Relaxed structures: Hf2Se3Te

In Hf2Se3Te, every Hf atom was replaced by Ti or Zr. Each began in the structure of Hf2Se3Te, and the atoms and the lattice relaxed within its symmetry.

Ti2Se3Te (P-3m1), held on the lattice of Hf2Se3Te, relaxed in PBE+D3(BJ) (VASP):
{"group": "P-3m1", "cell": {"a": 3.745, "c": 24.927}, "sites": [["Se", "2d", "1/3", "2/3", 0.0586], ["Se", "2d", "1/3", "2/3", 0.3043], ["Se", "2d", "1/3", "2/3", 0.8129], ["Te", "2d", "1/3", "2/3", 0.5698], ["Ti", "1a", 0, 0, 0], ["Ti", "1b", 0, 0, 0.5], ["Ti", "2c", 0, 0, 0.2454]]}
